Computed properties of Pd6Cu2Ge (P-62m)

The starting structure is a calculated one from the Alexandria database (agm005784878).

Method
We optimised the atoms and lattice with plane-wave r2SCAN in our DFT code, keeping the symmetry. We then ran the hybrid HSE06 (our DFT code) on the result. For comparison we relaxed it with PBEsol (our DFT code) and the machine-learned potential MACE-MPA-0.

Computing times, on virtual CPUs of a shared Intel Xeon server
Method | k-points | One run
r2SCAN (our DFT code) | 6×6×12 | 2.4 min on 1 CPU
r2SCAN (VASP) | 6×6×12 | not given
PBEsol (our DFT code) | 6×6×12 | 78 s on 1 CPU
r2SCAN+D3(BJ)+SOC (our DFT code) | 6×6×12 | 3.6 min on 2 CPUs
HSE06 (our DFT code) | 6×6×11 | 2.3 min on 8 CPUs
HSE03 (our DFT code) | 6×6×11 | 2.5 min on 8 CPUs
MACE-MPA-0 | n/a | under 1 s on 1 CPU
One run is the wall time to compute the 9-atom cell from scratch, at fixed geometry with those k-points, plus any analysis of its bands, orbitals and charges, which differs between methods.

HSE06 tends to make a metal's bands too wide and its moments too large, so a GGA is often nearer to measurement. The density of states is a broadened average over interpolated bands, and can be 20% or more from the value at the Fermi level itself.

Structure
{"space_group": "P-62m (No. 189)", "abc_angstrom": [7.249, 7.249, 2.81], "angles": [90, 90, 120], "sites": [["Cu", "2c", 0.3333, 0.6667, 0], ["Ge", "1b", 0, 0, 0.5], ["Pd", "3f", 0, 0.7157, 0], ["Pd", "3g", 0, 0.3786, 0.5]]}

Properties
Property | r2SCAN | HSE06 | PBEsol | MACE-MPA-0
Formation energy (eV/atom) | −0.211 | n/a | −0.218 | −0.213
Volume per atom (Å³) | 14.21 | n/a | 13.90 | 14.65
Bulk modulus (GPa) | n/a | n/a | 186 | 144
Density of states at E_F (states/eV per atom) | 0.42 | 0.27 | 0.49 | n/a
Shear modulus (GPa) | n/a | n/a | 49 | 40
Debye temperature from elasticity (K) | n/a | n/a | 293 | 268
Highest phonon at Γ (cm⁻¹) | n/a | n/a | 237 | 208

It has no band gap in r2SCAN. It has none in HSE06 or HSE03 either.

Stability
At 0 K, PBEsol finds no imaginary vibration at the zone centre.